Hexagonal Ni7Al2Pb2 from first principles

Ni7Al2Pb2 was built from Ni7Al2Ge2 (P-6m2; itself made from Ni7Ga2Ge2 by substitution) by replacing Ge by Pb.

Method
VASP relaxed the cell in PBEsol, with PBE PAW potentials (Al, Ni, Pb_d), a 500 eV cutoff, Gaussian smearing of 0.1 eV. A copy was also relaxed with the machine-learned potential MACE-MPA-0.

Computing times, on virtual CPUs of a shared server
Method | k-points | One run
PBEsol (VASP) | 9×9×3 | 3.2 min on 1 CPU
r2SCAN (VASP) | 9×9×3 | 7.1 min on 2 CPUs
MACE-MPA-0 | n/a | under 1 s on 1 CPU
One run is the wall time to compute the 11-atom cell from scratch, at fixed geometry with those k-points, plus any analysis of its bands, orbitals and charges, which differs between methods.

A machine-learned potential finds that this structure, once disturbed, distorts and gains at least 41 meV per atom. The density of states is a broadened average over interpolated bands, and can be 20% or more from the value at the Fermi level itself. The properties listed below are for a state with no moment on Ni.

Properties
Property | PBEsol | MACE-MPA-0
Formation energy (eV/atom) | −0.074 | −0.042
Volume per atom (Å³) | 13.64 | 14.26
Bulk modulus (GPa) | n/a | 126
Density of states within 0.4 eV of E_F (states/eV per atom) | 0.60 | n/a

It has no band gap in PBEsol, and the states at the Fermi level are mainly Ni d.

Stability
At 0 K, MACE-MPA-0 finds a vibration that is very soft or unstable.

Structure
{"space_group": "P-6m2 (No. 187)", "abc_angstrom": [4.177, 4.177, 9.928], "angles": [90, 90, 120], "sites": [["Al", "1e", 0.6667, 0.3333, 0], ["Al", "1f", 0.6667, 0.3333, 0.5], ["Ni", "2g", 0, 0, 0.1193], ["Ni", "2g", 0, 0, 0.3807], ["Ni", "2i", 0.6667, 0.3333, 0.244], ["Ni", "1c", 0.3333, 0.6667, 0], ["Pb", "2h", 0.3333, 0.6667, 0.2778]]}